Relaxed structures: Ga2NP

In Ga2NP, a fraction x of the Ga atoms was replaced by Al. Every composition used one cell of 16 atoms with 8 of these sites, and the atoms and the lattice relaxed.

Ga2NP (P1), relaxed in HSE06 (VASP):
16
Lattice="-5.8016 1.7587 0.0337 0.0008 7.0374 -0.0011 1.0903 3.5198 -6.0217" pbc="T T T"
Ga -4.528 5.279 -5.757
Ga -4.527 8.797 -5.758
N -2.541 5.279 -5.52
N -2.541 8.797 -5.52
Ga -1.928 7.038 -4.656
Ga -1.928 10.557 -4.656
N -0.002 3.519 -4.247
N -0.002 7.038 -4.247
Ga 0.364 5.279 -3.272
Ga 0.364 8.798 -3.272
P -3.198 3.518 -2.684
P -3.198 7.037 -2.685
Ga -2.801 1.759 -1.266
Ga -2.801 5.278 -1.266
P -0.491 1.759 -1.085
P -0.49 5.278 -1.085

Al3Ga5N4P4 (P1), relaxed in r2SCAN (VASP):
16
Lattice="-5.779 1.7475 0.0232 0.0051 7.0069 -0.003 1.0781 3.5069 -5.9993" pbc="T T T"
Ga -4.526 8.758 -5.773
Al -4.498 5.256 -5.687
N -2.576 5.256 -5.504
N -2.524 8.758 -5.548
Ga -1.933 7.009 -4.644
Ga -1.916 10.511 -4.64
N 0.028 3.46 -4.238
N -0.001 7.049 -4.213
Al 0.342 8.755 -3.312
Ga 0.367 5.268 -3.245
P -3.205 3.511 -2.691
P -3.18 6.995 -2.681
Ga -2.784 1.757 -1.272
Al -2.801 5.245 -1.243
P -0.473 1.724 -1.086
P -0.495 5.285 -1.076

Al5Ga3N4P4 (P1), relaxed in r2SCAN (VASP):
16
Lattice="-5.7803 1.7433 0.0241 -0.0003 6.9721 0.0001 1.0756 3.4859 -5.9791" pbc="T T T"
Ga -4.526 5.228 -5.744
Al -4.5 8.716 -5.66
N -2.516 5.229 -5.533
N -2.57 8.716 -5.525
Ga -1.923 6.966 -4.624
Ga -1.936 10.464 -4.619
N 0 3.485 -4.162
N 0.034 6.973 -4.189
Al 0.337 5.223 -3.286
Al 0.338 8.721 -3.289
P -3.207 3.489 -2.682
P -3.204 6.969 -2.686
Al -2.788 1.742 -1.25
Al -2.812 5.23 -1.234
P -0.478 1.771 -1.076
P -0.494 5.2 -1.073

Al7GaN4P4 (P1), relaxed in r2SCAN (VASP):
16
Lattice="-5.7299 1.7365 0.0335 0.0003 6.947 0 1.0764 3.4735 -5.9622" pbc="T T T"
Al -4.455 5.199 -5.635
Al -4.45 8.695 -5.64
N -2.514 5.157 -5.488
N -2.512 8.736 -5.492
Al -1.886 10.418 -4.658
Ga -1.902 6.95 -4.61
N -0.017 3.469 -4.203
N 0.035 6.951 -4.18
Al 0.319 5.205 -3.281
Al 0.333 8.689 -3.264
P -3.152 3.473 -2.689
P -3.177 6.947 -2.681
Al -2.779 1.742 -1.232
Al -2.782 5.205 -1.237
P -0.476 5.211 -1.068
P -0.465 1.736 -1.049

Al2NP (P1), relaxed in HSE06 (VASP):
16
Lattice="-5.7011 1.7269 0.0537 0.0007 6.9099 -0.0004 1.0924 3.4554 -5.9483" pbc="T T T"
Al -4.402 5.182 -5.58
Al -4.402 8.637 -5.58
N -2.455 5.182 -5.442
N -2.455 8.637 -5.442
Al -1.857 6.91 -4.643
Al -1.856 10.365 -4.643
N -0.004 3.455 -4.185
N -0.004 6.91 -4.186
Al 0.322 5.183 -3.263
Al 0.322 8.638 -3.263
P -3.134 3.454 -2.684
P -3.133 6.909 -2.685
Al -2.773 1.727 -1.224
Al -2.772 5.182 -1.224
P -0.461 1.728 -1.046
P -0.461 5.183 -1.046

Al2NP (started in P1), relaxed in r2SCAN (VASP):
{"group": "Cm", "cell": {"a": 11.42, "b": 3.459, "c": 6.051, "beta": 100.94}, "sites": [["Al", "2a", 0.0229, 0, 0.0524], ["Al", "2a", 0.237, 0, 0.7894], ["Al", "2a", 0.2617, 0.5, 0.2159], ["Al", "2a", 0.4759, 0, 0.4512], ["N", "2a", 0.1964, 0, 0.0794], ["N", "2a", 0.4321, 0.5, 0.2951], ["P", "2a", 0.1813, 0.5, 0.5435], ["P", "2a", 0.4426, 0, 0.823]]}
